Computed properties of W2IrPt (P4/mmm)

This crystal was built from W2RuPt (P4/mmm) by replacing Ru by Ir.

How was it computed?
Structure relaxed by r2SCAN in our DFT code. Relaxed separately: the hybrid HSE06 (our DFT code).

Computing times, on virtual CPUs of a shared AMD EPYC server
Method | k-points | One run
r2SCAN (our DFT code) | 9×9×9 | 30 s on 1 CPU
MS2 (GPAW) | 9×9×9 | not given
HSE06 (our DFT code) | 7×7×7 | 41 s on 2 CPUs
One run is the wall time to compute the 4-atom cell from scratch, at fixed geometry with those k-points, plus any analysis of its bands, orbitals and charges, which differs between methods.

The plasma energy is the unscreened one, from the bands' slopes on the Fermi surface, which was sampled on a fine grid of its own, and not on the k-mesh. It is not the plasmon's energy, which is shifted by transitions between bands. Among metals that have been measured, Drude fits to optical data mostly come within 10% of such values for simple and noble metals. They are up to about 40% lower for transition metals and their compounds, and lower still for strongly correlated ones. The mean over directions is a root mean square. Spin-orbit coupling can matter with Ir, Pt and W: in tests on metals with 5d elements, it lowered the plasma energy by 5% typically and 17% at most. The resistivity is only the part that phonons cause in a perfect, ordered crystal, by the Boltzmann equation with harmonic phonons and no thermal expansion. In tests, half of 74 compounds measured 1.1 to 2 times r2SCAN's value, or 1.2 to 2.1 times PBEsol's, in part from their defects. A quarter measured more, carbides often several times as much, and a few about a third less than was computed. Spin-orbit coupling is left out, and can matter with Ir or Pt or W: in tests with Ta, W, Re, Ir and Pt, leaving it out put the resistivity 4 to 36% low. The mean over directions is the inverse of the mean conductivity, and is near a polycrystal's value. HSE06 tends to make a metal's bands too wide and its moments too large, so a GGA is often nearer to measurement.

What does the calculation predict?
Property | r2SCAN | HSE06
Formation energy (eV/atom) | −0.247 | −0.294
Volume per atom (Å³) | 15.05 | 14.89
Resistivity from phonons at 300 K (mean over directions), in μΩ cm | 12.4 | n/a
Drude plasma energy (mean over directions), in eV | 6.28 | n/a

It has no band gap in r2SCAN. It has none in HSE06 either.

What is known of its stability?
At 0 K, r2SCAN finds no imaginary vibration in a supercell of 108 atoms, though the machine-learned potential PET-MAD-S 1.6 finds a vibration that is very soft or unstable.

Where are the atoms?
{"space_group": "P4/mmm (No. 123)", "abc_angstrom": [3.864, 3.864, 4.032], "angles": [90, 90, 90], "sites": [["Ir", "1a", 0, 0, 0], ["W", "2e", 0, 0.5, 0.5], ["Pt", "1c", 0.5, 0.5, 0]]}